Relaxed structures: BaSr4InAl5

In BaSr4InAl5, one Al atom in 20 (3-fold site) was replaced by Mg, Ga or Sn. All runs used one cell of 44 atoms, in which the atoms and the lattice relaxed.

BaSr4InAl5 (P-6m2), relaxed in r2SCAN:
{"group": "P-6m2", "cell": {"a": 5.904, "c": 11.009}, "sites": [["Al", "2g", 0, 0, 0.3143], ["Al", "3k", 0.3487, 0.1744, 0.5], ["Ba", "1a", 0, 0, 0], ["In", "1c", "1/3", "2/3", 0], ["Sr", "2h", "1/3", "2/3", 0.333], ["Sr", "2i", "2/3", "1/3", 0.2011]]}

BaSr4InAl5 (P-6m2), relaxed in PBEsol:
{"group": "P-6m2", "cell": {"a": 5.835, "c": 10.847}, "sites": [["Al", "2g", 0, 0, 0.3101], ["Al", "3k", 0.3483, 0.1742, 0.5], ["Ba", "1a", 0, 0, 0], ["In", "1c", "1/3", "2/3", 0], ["Sr", "2h", "1/3", "2/3", 0.3329], ["Sr", "2i", "2/3", "1/3", 0.2006]]}

BaSr4InAl5 (P-6m2), relaxed in r2SCAN+D3(BJ)-ATM+SOC:
{"group": "P-6m2", "cell": {"a": 5.868, "c": 10.957}, "sites": [["Al", "2g", 0, 0, 0.3133], ["Al", "3k", 0.174, 0.348, 0.5], ["Ba", "1a", 0, 0, 0], ["In", "1e", "2/3", "1/3", 0], ["Sr", "2h", "1/3", "2/3", 0.2005], ["Sr", "2i", "2/3", "1/3", 0.3326]]}

Mg substituting for Al (3-fold site) in BaSr4InAl5 (P-6m2), 1 in 20, relaxed in r2SCAN:
{"group": "P3m1", "cell": {"a": 11.931, "c": 10.912}, "sites": [["Al", "1a", 0, 0, 0.3373], ["Al", "3d", 0, 0.5, 0.6849], ["Al", "3d", 0.0968, 0.1936, 0.5005], ["Al", "3d", 0.5006, 0.0012, 0.3123], ["Al", "3d", 0.5877, 0.1753, 0.4988], ["Al", "6e", 0.0888, 0.4174, 0.4984], ["Ba", "1a", 0, 0, 0.0146], ["Ba", "3d", 0.501, 0.002, 0.9988], ["In", "1b", "1/3", "2/3", 0.003], ["In", "3d", 0.3322, 0.1661, 0.9959], ["Mg", "1a", 0, 0, 0.6812], ["Sr", "1b", "1/3", "2/3", 0.3316], ["Sr", "1b", "1/3", "2/3", 0.6673], ["Sr", "1c", "2/3", "1/3", 0.2009], ["Sr", "1c", "2/3", "1/3", 0.8001], ["Sr", "3d", 0.17, 0.3399, 0.2004], ["Sr", "3d", 0.1703, 0.3406, 0.8018], ["Sr", "3d", 0.3312, 0.1656, 0.3323], ["Sr", "3d", 0.3369, 0.1685, 0.6655]]}

Mg substituting for Al (3-fold site) in BaSr4InAl5 (P-6m2), 1 in 20, relaxed in PBEsol:
{"group": "P3m1", "cell": {"a": 11.763, "c": 10.784}, "sites": [["Al", "1a", 0, 0, 0.6747], ["Al", "3d", 0.0005, 0.5003, 0.6909], ["Al", "3d", 0.1751, 0.5875, 0.5013], ["Al", "3d", 0.1852, 0.0926, 0.499], ["Al", "3d", 0.5002, 0.0004, 0.3117], ["Al", "6e", 0.4153, 0.0883, 0.5014], ["Ba", "1a", 0, 0, 0.985], ["Ba", "3d", 0.0015, 0.5007, 0.0011], ["In", "1c", "2/3", "1/3", 0.9973], ["In", "3d", 0.1663, 0.3327, 0.005], ["Mg", "1a", 0, 0, 0.3047], ["Sr", "1b", "1/3", "2/3", 0.1997], ["Sr", "1b", "1/3", "2/3", 0.7999], ["Sr", "1c", "2/3", "1/3", 0.3341], ["Sr", "1c", "2/3", "1/3", 0.6675], ["Sr", "3d", 0.1658, 0.3317, 0.6678], ["Sr", "3d", 0.1686, 0.3373, 0.3349], ["Sr", "3d", 0.3389, 0.1694, 0.7998], ["Sr", "3d", 0.3411, 0.1705, 0.1981]]}

Mg substituting for Al (3-fold site) in BaSr4InAl5 (P-6m2), 1 in 20, relaxed in r2SCAN+D3(BJ)-ATM+SOC:
{"group": "P3m1", "cell": {"a": 11.858, "c": 10.856}, "sites": [["Al", "1a", 0, 0, 0.3344], ["Al", "3d", 0.0011, 0.5006, 0.3117], ["Al", "3d", 0.1752, 0.5876, 0.4988], ["Al", "3d", 0.1914, 0.0957, 0.5008], ["Al", "3d", 0.5001, 0.0001, 0.6856], ["Al", "6e", 0.4169, 0.0887, 0.4984], ["Ba", "1a", 0, 0, 0.0146], ["Ba", "3d", 0.0019, 0.501, 0.9989], ["In", "1c", "2/3", "1/3", 0.0027], ["In", "3d", 0.166, 0.332, 0.9956], ["Mg", "1a", 0, 0, 0.6847], ["Sr", "1b", "1/3", "2/3", 0.2003], ["Sr", "1b", "1/3", "2/3", 0.8003], ["Sr", "1c", "2/3", "1/3", 0.3312], ["Sr", "1c", "2/3", "1/3", 0.6672], ["Sr", "3d", 0.1657, 0.3314, 0.332], ["Sr", "3d", 0.1685, 0.3369, 0.6657], ["Sr", "3d", 0.3394, 0.1697, 0.2], ["Sr", "3d", 0.3408, 0.1704, 0.8023]]}

Ga substituting for Al (3-fold site) in BaSr4InAl5 (P-6m2), 1 in 20, relaxed in r2SCAN:
{"group": "P3m1", "cell": {"a": 11.787, "c": 11.004}, "sites": [["Al", "1a", 0, 0, 0.3113], ["Al", "3d", 0, 0.5, 0.6861], ["Al", "3d", 0.1715, 0.0858, 0.5], ["Al", "3d", 0.1742, 0.5871, 0.5005], ["Al", "3d", 0.5001, 0.0002, 0.3147], ["Al", "6e", 0.412, 0.0869, 0.5005], ["Ba", "1a", 0, 0, 0.9947], ["Ba", "3d", 0.5, 0, 0.0002], ["Ga", "1a", 0, 0, 0.6859], ["In", "1c", "2/3", "1/3", 0.9982], ["In", "3d", 0.1668, 0.3336, 0.0014], ["Sr", "1b", "1/3", "2/3", 0.2011], ["Sr", "1b", "1/3", "2/3", 0.7983], ["Sr", "1c", "2/3", "1/3", 0.333], ["Sr", "1c", "2/3", "1/3", 0.6668], ["Sr", "3d", 0.1658, 0.3315, 0.6677], ["Sr", "3d", 0.1667, 0.3335, 0.3333], ["Sr", "3d", 0.3323, 0.1661, 0.2004], ["Sr", "3d", 0.3326, 0.1663, 0.7981]]}

Ga substituting for Al (3-fold site) in BaSr4InAl5 (P-6m2), 1 in 20, relaxed in PBEsol:
{"group": "P3m1", "cell": {"a": 11.654, "c": 10.84}, "sites": [["Al", "1a", 0, 0, 0.3074], ["Al", "3d", 0, 0.5, 0.6902], ["Al", "3d", 0.1718, 0.0859, 0.5], ["Al", "3d", 0.1741, 0.5871, 0.5005], ["Al", "3d", 0.5001, 0.0001, 0.3106], ["Al", "6e", 0.4121, 0.0869, 0.5004], ["Ba", "1a", 0, 0, 0.9946], ["Ba", "3d", 0.5001, 0.0001, 0.0002], ["Ga", "1a", 0, 0, 0.6894], ["In", "1c", "2/3", "1/3", 0.9985], ["In", "3d", 0.1668, 0.3337, 0.0015], ["Sr", "1b", "1/3", "2/3", 0.2005], ["Sr", "1b", "1/3", "2/3", 0.7992], ["Sr", "1c", "2/3", "1/3", 0.3328], ["Sr", "1c", "2/3", "1/3", 0.667], ["Sr", "3d", 0.1659, 0.3317, 0.6679], ["Sr", "3d", 0.1667, 0.3335, 0.3332], ["Sr", "3d", 0.3324, 0.1662, 0.1999], ["Sr", "3d", 0.3325, 0.1663, 0.7987]]}

Ga substituting for Al (3-fold site) in BaSr4InAl5 (P-6m2), 1 in 20, relaxed in r2SCAN+D3(BJ)-ATM+SOC:
{"group": "P3m1", "cell": {"a": 11.719, "c": 10.945}, "sites": [["Al", "1a", 0, 0, 0.3106], ["Al", "3d", 0, 0.5, 0.687], ["Al", "3d", 0.1715, 0.0857, 0.5001], ["Al", "3d", 0.1741, 0.587, 0.5005], ["Al", "3d", 0.5001, 0.0002, 0.3139], ["Al", "6e", 0.4121, 0.0869, 0.5005], ["Ba", "1a", 0, 0, 0.9947], ["Ba", "3d", 0.5, 0.0001, 0.0003], ["Ga", "1a", 0, 0, 0.6866], ["In", "1c", "2/3", "1/3", 0.9983], ["In", "3d", 0.1668, 0.3337, 0.0012], ["Sr", "1b", "1/3", "2/3", 0.2001], ["Sr", "1b", "1/3", "2/3", 0.7994], ["Sr", "1c", "2/3", "1/3", 0.3325], ["Sr", "1c", "2/3", "1/3", 0.6674], ["Sr", "3d", 0.1658, 0.3316, 0.6682], ["Sr", "3d", 0.1667, 0.3335, 0.3328], ["Sr", "3d", 0.3323, 0.1662, 0.1996], ["Sr", "3d", 0.3325, 0.1662, 0.799]]}

Sn substituting for Al (3-fold site) in BaSr4InAl5 (P-6m2), 1 in 20, relaxed in r2SCAN:
{"group": "P3m1", "cell": {"a": 11.785, "c": 11.08}, "sites": [["Al", "1a", 0, 0, 0.3113], ["Al", "3d", 0.1734, 0.5867, 0.5002], ["Al", "3d", 0.1747, 0.0873, 0.4946], ["Al", "3d", 0.5001, 0.0001, 0.3146], ["Al", "3d", 0.5001, 0.0002, 0.6866], ["Al", "6e", 0.4123, 0.0863, 0.5008], ["Ba", "1a", 0, 0, 0.0033], ["Ba", "3d", 0.0001, 0.5, 0.0005], ["In", "1c", "2/3", "1/3", 0.0002], ["In", "3d", 0.1675, 0.335, 0.999], ["Sn", "1a", 0, 0, 0.6964], ["Sr", "1b", "1/3", "2/3", 0.2008], ["Sr", "1b", "1/3", "2/3", 0.8014], ["Sr", "1c", "2/3", "1/3", 0.3348], ["Sr", "1c", "2/3", "1/3", 0.6661], ["Sr", "3d", 0.1665, 0.3331, 0.3325], ["Sr", "3d", 0.1673, 0.3346, 0.6669], ["Sr", "3d", 0.3352, 0.1676, 0.1983], ["Sr", "3d", 0.3364, 0.1682, 0.8005]]}

Sn substituting for Al (3-fold site) in BaSr4InAl5 (P-6m2), 1 in 20, relaxed in PBEsol:
{"group": "P3m1", "cell": {"a": 11.645, "c": 10.928}, "sites": [["Al", "1a", 0, 0, 0.6925], ["Al", "3d", 0.0001, 0.5001, 0.3091], ["Al", "3d", 0.1732, 0.5866, 0.4999], ["Al", "3d", 0.1744, 0.0872, 0.5054], ["Al", "3d", 0.5, 0, 0.6896], ["Al", "6e", 0.4128, 0.0863, 0.4991], ["Ba", "1a", 0, 0, 0.9964], ["Ba", "3d", 0.0001, 0.5001, 0.9995], ["In", "1c", "2/3", "1/3", 0.9997], ["In", "3d", 0.1674, 0.3347, 0.0011], ["Sn", "1a", 0, 0, 0.3004], ["Sr", "1b", "1/3", "2/3", 0.1986], ["Sr", "1b", "1/3", "2/3", 0.7992], ["Sr", "1c", "2/3", "1/3", 0.3335], ["Sr", "1c", "2/3", "1/3", 0.6654], ["Sr", "3d", 0.1666, 0.3331, 0.6677], ["Sr", "3d", 0.1673, 0.3346, 0.3331], ["Sr", "3d", 0.335, 0.1675, 0.8016], ["Sr", "3d", 0.3361, 0.1681, 0.1996]]}

Sn substituting for Al (3-fold site) in BaSr4InAl5 (P-6m2), 1 in 20, relaxed in r2SCAN+D3(BJ)-ATM+SOC:
{"group": "P3m1", "cell": {"a": 11.716, "c": 11.024}, "sites": [["Al", "1a", 0, 0, 0.3105], ["Al", "3d", 0.1732, 0.5866, 0.5001], ["Al", "3d", 0.1746, 0.0873, 0.4945], ["Al", "3d", 0.5, 0.0001, 0.6876], ["Al", "3d", 0.5001, 0.0001, 0.3137], ["Al", "6e", 0.4124, 0.0861, 0.5008], ["Ba", "1a", 0, 0, 0.0034], ["Ba", "3d", 0.0001, 0.5, 0.0005], ["In", "1c", "2/3", "1/3", 0.0002], ["In", "3d", 0.1675, 0.3349, 0.999], ["Sn", "1a", 0, 0, 0.697], ["Sr", "1b", "1/3", "2/3", 0.2002], ["Sr", "1b", "1/3", "2/3", 0.8018], ["Sr", "1c", "2/3", "1/3", 0.3344], ["Sr", "1c", "2/3", "1/3", 0.6665], ["Sr", "3d", 0.1666, 0.3331, 0.3321], ["Sr", "3d", 0.1673, 0.3346, 0.6673], ["Sr", "3d", 0.3352, 0.1676, 0.1978], ["Sr", "3d", 0.3364, 0.1682, 0.801]]}
